Relaxed structures: Zn2HgSe2Te

Shear strain was applied to Zn2HgSe2Te between [100] and [010]. The strain is the decrease of the right angle between them, in hundredths of a radian. Indices refer to the conventional cell of the ordered crystal (Cm). On the hexagonal axes of the simpler crystal in which Se and Te aren't told apart, [010] is of the type <11-20> and [100] is of the type <10-10>. Only the atoms relaxed in the strained cells.

Zn2HgSe2Te (started in Cm), relaxed in WC (GPAW):
{"group": "P3m1", "cell": {"a": 4.169, "c": 10.42}, "sites": [["Hg", "1a", 0, 0, 0.6447], ["Se", "1a", 0, 0, 0.3939], ["Se", "1b", "1/3", "2/3", 0.0912], ["Te", "1c", "2/3", "1/3", 0.7719], ["Zn", "1b", "1/3", "2/3", 0.326], ["Zn", "1c", "2/3", "1/3", 0.0224]]}

Zn2HgSe2Te (Cm), relaxed in SOGGA (VASP):
{"group": "Cm", "cell": {"a": 7.202, "b": 4.158, "c": 10.381, "beta": 90.0}, "sites": [["Hg", "2a", 0.3333, 0, 0.6444], ["Se", "2a", 0.1667, 0.5, 0.0912], ["Se", "2a", 0.3334, 0, 0.3942], ["Te", "2a", 0.4999, 0.5, 0.7712], ["Zn", "2a", 0, 0, 0.0226], ["Zn", "2a", 0.1667, 0.5, 0.3265]]}

Zn2HgSe2Te (Cm), relaxed in r2SCAN+D3(BJ) (our DFT code):
{"group": "Cm", "cell": {"a": 7.225, "b": 4.171, "c": 10.45, "beta": 90.01}, "sites": [["Hg", "2a", 0.3332, 0, 0.6436], ["Se", "2a", 0.1667, 0.5, 0.0919], ["Se", "2a", 0.3335, 0, 0.3939], ["Te", "2a", 0.4999, 0.5, 0.772], ["Zn", "2a", 0.1668, 0.5, 0.326], ["Zn", "2a", 0.5, 0.5, 0.0227]]}

Zn2HgSe2Te (Cm), +0.75% shear strain between [100] and [010], relaxed in r2SCAN (our DFT code):
6
Lattice="3.6276 -2.0853 0.0022 3.6434 2.1125 0.0023 -0.0056 0 10.4996" pbc="T T T"
Te 3.642 2.112 2.402
Hg 4.845 0.005 3.738
Se 4.844 0.026 6.363
Zn 2.42 0.012 7.079
Se 2.419 0.012 9.537
Zn -0.005 0 10.265

Zn2HgSe2Te (Cm), +0.75% shear strain between [100] and [010], relaxed in PBEsol (our DFT code):
6
Lattice="3.6054 -2.0725 0.0017 3.6211 2.0995 0.0017 -0.0071 0 10.4133" pbc="T T T"
Te 3.604 -2.07 2.386
Hg 4.816 0.009 3.704
Se 4.813 0.024 6.308
Zn 2.404 0.011 7.016
Se 2.402 0.01 9.464
Zn 3.614 2.097 10.182

Zn2HgSe2Te (Cm), +0.75% shear strain between [100] and [010], relaxed in SOGGA (VASP):
6
Lattice="3.5939 -2.0659 0.0021 3.6095 2.0928 0.0021 -0.0058 0 10.3776" pbc="T T T"
Te 3.592 -2.065 2.377
Hg 4.8 0.006 3.693
Se 4.799 0.026 6.29
Zn 2.397 0.012 6.991
Se 2.396 0.011 9.433
Zn 3.604 2.09 10.145

Zn2HgSe2Te (Cm), +0.75% shear strain between [100] and [010], relaxed in HSE06 (our DFT code):
6
Lattice="3.6563 -2.1038 0.002 3.6722 2.1313 0.002 -0.0065 0 10.4532" pbc="T T T"
Te 3.672 2.125 2.423
Hg 4.884 0.002 3.688
Se 4.881 0.028 6.318
Zn 2.438 0.015 7.036
Se 2.437 0.015 9.505
Zn 3.649 -2.102 10.242

Zn2HgSe2Te (Cm), +0.75% shear strain between [100] and [010], relaxed in LDA (CP2K):
6
Lattice="3.5773 -2.0563 0.0021 3.5929 2.0832 0.0021 -0.0058 0 10.348" pbc="T T T"
Te 3.576 -2.056 2.364
Hg 4.778 0.007 3.691
Se 4.777 0.026 6.276
Zn 2.386 0.012 6.972
Se 2.385 0.011 9.402
Zn 3.587 2.08 10.112

Zn2HgSe2Te (Cm), +1.5% shear strain between [100] and [010], relaxed in r2SCAN (our DFT code):
6
Lattice="3.6197 -2.0717 0.0022 3.6513 2.1261 0.0023 -0.0056 -0.0001 10.4996" pbc="T T T"
Te 3.649 2.125 2.402
Hg 4.844 0.011 3.738
Se 4.844 0.051 6.363
Zn 2.42 0.024 7.079
Se 2.419 0.024 9.537
Zn 3.646 2.125 10.267

Zn2HgSe2Te (Cm), +1.5% shear strain between [100] and [010], relaxed in PBEsol (our DFT code):
6
Lattice="3.5976 -2.059 0.0017 3.6289 2.1131 0.0017 -0.0071 -0.0001 10.4133" pbc="T T T"
Te 3.595 -2.054 2.386
Hg 4.815 0.02 3.704
Se 4.813 0.048 6.308
Zn 2.404 0.021 7.016
Se 2.403 0.021 9.464
Zn 3.622 2.107 10.182

Zn2HgSe2Te (Cm), +1.5% shear strain between [100] and [010], relaxed in SOGGA (VASP):
6
Lattice="3.5861 -2.0524 0.0021 3.6173 2.1063 0.0021 -0.0058 -0.0001 10.3776" pbc="T T T"
Te 3.583 -2.051 2.377
Hg 4.799 0.015 3.693
Se 4.799 0.051 6.29
Zn 2.397 0.024 6.99
Se 2.397 0.022 9.433
Zn 3.613 2.101 10.145

Zn2HgSe2Te (Cm), +1.5% shear strain between [100] and [010], relaxed in HSE06 (our DFT code):
6
Lattice="3.6484 -2.0901 0.0019 3.6802 2.145 0.002 -0.0065 -0.0001 10.4532" pbc="T T T"
Te 3.682 2.143 2.423
Hg 4.887 0.017 3.688
Se 4.88 0.049 6.318
Zn 2.437 0.024 7.036
Se 2.435 0.024 9.505
Zn 3.672 2.143 10.242

Zn2HgSe2Te (Cm), +1.5% shear strain between [100] and [010], relaxed in LDA (CP2K):
6
Lattice="3.5696 -2.0429 0.0021 3.6007 2.0966 0.0021 -0.0058 -0.0001 10.348" pbc="T T T"
Te 3.568 -2.042 2.364
Hg 4.777 0.014 3.692
Se 4.777 0.051 6.276
Zn 2.387 0.025 6.972
Se 2.385 0.022 9.402
Zn 3.595 2.091 10.112

Zn2HgSe2Te (Cm), +2.25% shear strain between [100] and [010], relaxed in r2SCAN (our DFT code):
6
Lattice="3.6118 -2.0581 0.0022 3.6592 2.1397 0.0023 -0.0056 -0.0001 10.4996" pbc="T T T"
Te 3.656 2.136 2.403
Hg 4.843 0.015 3.738
Se 4.845 0.077 6.363
Zn 2.421 0.038 7.079
Se 2.42 0.038 9.537
Zn -0.004 -0.001 10.265

Zn2HgSe2Te (Cm), +2.25% shear strain between [100] and [010], relaxed in PBEsol (our DFT code):
6
Lattice="3.5897 -2.0455 0.0017 3.6368 2.1266 0.0017 -0.0071 -0.0001 10.4133" pbc="T T T"
Te 3.586 -2.041 2.386
Hg 4.813 0.026 3.704
Se 4.814 0.073 6.308
Zn 2.405 0.033 7.016
Se 2.404 0.033 9.463
Zn 3.632 2.119 10.182

Zn2HgSe2Te (Cm), +2.25% shear strain between [100] and [010], relaxed in WC (GPAW):
6
Lattice="3.5874 -2.0442 0.0021 3.6344 2.1252 0.0021 -0.0059 -0.0001 10.4192" pbc="T T T"
Te 3.632 2.125 2.38
Hg 4.811 0.02 3.705
Se 4.811 0.076 6.318
Zn 2.404 0.036 7.024
Se 2.403 0.036 9.47
Zn 3.63 2.12 10.188

Zn2HgSe2Te (Cm), +2.25% shear strain between [100] and [010], relaxed in SOGGA (VASP):
6
Lattice="3.5782 -2.0389 0.0021 3.6251 2.1198 0.0021 -0.0058 -0.0001 10.3776" pbc="T T T"
Te 7.199 0.081 2.379
Hg 4.797 0.02 3.693
Se 4.799 0.077 6.29
Zn 2.397 0.036 6.99
Se 2.398 0.035 9.433
Zn 3.623 2.113 10.145

Zn2HgSe2Te (Cm), +2.25% shear strain between [100] and [010], relaxed in r2SCAN+D3(BJ) (our DFT code):
6
Lattice="3.5893 -2.0452 0.0021 3.6363 2.1263 0.0021 -0.0059 -0.0001 10.4482" pbc="T T T"
Te 3.633 2.118 2.385
Hg 4.812 0.008 3.726
Se 4.814 0.081 6.335
Zn 2.406 0.041 7.043
Se 2.404 0.04 9.49
Zn -0.004 0 10.211

Zn2HgSe2Te (Cm), +2.25% shear strain between [100] and [010], relaxed in HSE06 (our DFT code):
6
Lattice="3.6404 -2.0764 0.0019 3.6881 2.1587 0.002 -0.0065 -0.0001 10.4532" pbc="T T T"
Te 0.005 0 2.421
Hg 4.892 0.029 3.687
Se 4.878 0.071 6.317
Zn 2.435 0.034 7.036
Se 2.433 0.034 9.505
Zn 3.677 2.155 10.243

Zn2HgSe2Te (Cm), +2.25% shear strain between [100] and [010], relaxed in LDA (CP2K):
6
Lattice="3.5618 -2.0295 0.0021 3.6085 2.11 0.0021 -0.0058 -0.0001 10.348" pbc="T T T"
Te 3.559 -2.029 2.364
Hg 4.776 0.022 3.692
Se 4.777 0.076 6.276
Zn 2.387 0.037 6.972
Se 2.386 0.033 9.402
Zn 3.604 2.102 10.112
